Hexagonal HfTiNS from first principles

This crystal was built from HfTiCS (P63mc) by replacing C by N.

r2SCAN: meta-GGA DFT (our DFT code), gave the structure
HSE06: hybrid DFT (our DFT code), relaxed for itself

Computing times, on virtual CPUs of a shared AMD EPYC server
Method | k-points | One run
r2SCAN (our DFT code) | 13×13×3 | 47 s on 1 CPU
r2SCAN+SOC (our DFT code) | 13×13×3 | 90 s on 1 CPU
mBEEF (VASP) | 13×13×3 | not given
HSE06 (our DFT code) | 11×11×3 | 42 s on 6 CPUs
HSEsol+SOC (our DFT code) | 11×11×3 | 2.3 min on 16 CPUs
One run is the wall time to compute the 8-atom cell from scratch, at fixed geometry with those k-points, plus any analysis of its bands, orbitals and charges, which differs between methods.

The formation energy's elemental references include the S8 molecule. The resistivity is only the part that phonons cause in a perfect, ordered crystal, by the Boltzmann equation with harmonic phonons and no thermal expansion. In tests, half of 74 compounds measured 1.1 to 2 times r2SCAN's value, or 1.2 to 2.1 times PBEsol's, in part from their defects. A quarter measured more, carbides often several times as much, and a few about a third less than was computed. Spin-orbit coupling is left out, and can matter with Hf: in tests with Ta, W, Re, Ir and Pt, leaving it out put the resistivity 4 to 36% low. The mean over directions is the inverse of the mean conductivity, and is near a polycrystal's value. HSE06 tends to make a metal's bands too wide and its moments too large, so a GGA is often nearer to measurement.

The crystal is hexagonal (P63mc). Its primitive cell in JSON:
{"lattice_angstrom": [[3.2902, 0.0, 0.0], [-1.6451, 2.8494, 0.0], [0.0, 0.0, 11.3787]], "species": ["N", "N", "S", "S", "Ti", "Ti", "Hf", "Hf"], "fractional": [[0.0, 0.0, 0.3944], [0.0, 0.0, 0.8944], [0.3333, 0.6667, 0.6547], [0.6667, 0.3333, 0.1547], [0.3333, 0.6667, 0.3052], [0.6667, 0.3333, 0.8052], [0.3333, 0.6667, 0.9968], [0.6667, 0.3333, 0.4968]]}

Property | Method and value
Formation energy (eV/atom) | r2SCAN gives −1.720, HSE06 gives −1.621
Volume per atom (Å³) | r2SCAN gives 13.33, HSE06 gives 13.19
Resistivity from phonons at 300 K (mean over directions), in μΩ cm | r2SCAN gives 27.3

It has no band gap in r2SCAN, and the states at the Fermi level are mainly Ti d and Hf d. It has none in HSE06 or HSEsol+SOC either.

At 0 K, r2SCAN finds no imaginary vibration in a supercell of 400 atoms.